Relaxed structures: SrCuO2

In SrCuO2, one Sr atom in 8 was replaced by Gd or Pb. All runs used one cell of 32 atoms, in which the atoms and the lattice relaxed.

SrCuO2 (P4/mmm), relaxed in PBEsol:
{"group": "P4/mmm", "cell": {"a": 3.885, "c": 3.423}, "sites": [["Cu", "1d", 0.5, 0.5, 0.5], ["O", "2e", 0, 0.5, 0.5], ["Sr", "1a", 0, 0, 0]]}

Gd substituting for Sr in SrCuO2 (P4/mmm), 1 in 8, spin-polarized, relaxed in PBEsol:
{"group": "I4/mmm", "cell": {"a": 7.796, "c": 13.473}, "sites": [["Cu", "16m", 0.25, 0.25, 0.3783], ["Gd", "2a", 0, 0, 0], ["O", "16n", 0, 0.2406, 0.1166], ["O", "16n", 0, 0.2522, 0.3731], ["Sr", "2b", 0, 0, 0.5], ["Sr", "4c", 0, 0.5, 0], ["Sr", "4d", 0, 0.5, 0.25], ["Sr", "4e", 0, 0, 0.2508]]}

Gd substituting for Sr in SrCuO2 (P4/mmm), 1 in 8, spin-polarized, relaxed in r2SCAN:
{"group": "I4/mmm", "cell": {"a": 7.841, "c": 13.563}, "sites": [["Cu", "16m", 0.25, 0.25, 0.122], ["Gd", "2a", 0, 0, 0], ["O", "16n", 0, 0.2411, 0.1165], ["O", "16n", 0, 0.2521, 0.3731], ["Sr", "2b", 0, 0, 0.5], ["Sr", "4c", 0, 0.5, 0], ["Sr", "4d", 0, 0.5, 0.25], ["Sr", "4e", 0, 0, 0.2509]]}

Gd substituting for Sr in SrCuO2 (P4/mmm), 1 in 8, spin-polarized, relaxed in HSE06 (doubtful):
{"group": "I4/mmm", "cell": {"a": 7.895, "c": 13.533}, "sites": [["Cu", "16m", 0.2498, 0.2498, 0.3776], ["Gd", "2a", 0, 0, 0], ["O", "16n", 0, 0.2409, 0.1156], ["O", "16n", 0, 0.2524, 0.3721], ["Sr", "2b", 0, 0, 0.5], ["Sr", "4c", 0, 0.5, 0], ["Sr", "4d", 0, 0.5, 0.25], ["Sr", "4e", 0, 0, 0.2503]]}

Pb substituting for Sr in SrCuO2 (P4/mmm), 1 in 8, relaxed in PBEsol:
{"group": "I4/mmm", "cell": {"a": 7.772, "c": 13.778}, "sites": [["Cu", "16m", 0.2497, 0.2497, 0.3743], ["O", "16n", 0, 0.2501, 0.3758], ["O", "16n", 0, 0.2521, 0.1281], ["Pb", "2a", 0, 0, 0], ["Sr", "2b", 0, 0, 0.5], ["Sr", "4c", 0, 0.5, 0], ["Sr", "4d", 0, 0.5, 0.25], ["Sr", "4e", 0, 0, 0.25]]}

Pb substituting for Sr in SrCuO2 (P4/mmm), 1 in 8, relaxed in r2SCAN:
{"group": "I4/mmm", "cell": {"a": 7.813, "c": 13.87}, "sites": [["Cu", "16m", 0.2498, 0.2498, 0.3743], ["O", "16n", 0, 0.25, 0.3758], ["O", "16n", 0, 0.2518, 0.128], ["Pb", "2a", 0, 0, 0], ["Sr", "2b", 0, 0, 0.5], ["Sr", "4c", 0, 0.5, 0], ["Sr", "4d", 0, 0.5, 0.25], ["Sr", "4e", 0, 0, 0.2501]]}

Pb substituting for Sr in SrCuO2 (P4/mmm), 1 in 8, relaxed in HSE06:
{"group": "I4/mmm", "cell": {"a": 7.834, "c": 13.84}, "sites": [["Cu", "16m", 0.2497, 0.2497, 0.3744], ["O", "16n", 0, 0.25, 0.3758], ["O", "16n", 0, 0.2516, 0.1279], ["Pb", "2a", 0, 0, 0], ["Sr", "2b", 0, 0, 0.5], ["Sr", "4c", 0, 0.5, 0], ["Sr", "4d", 0, 0.5, 0.25], ["Sr", "4e", 0, 0, 0.2501]]}
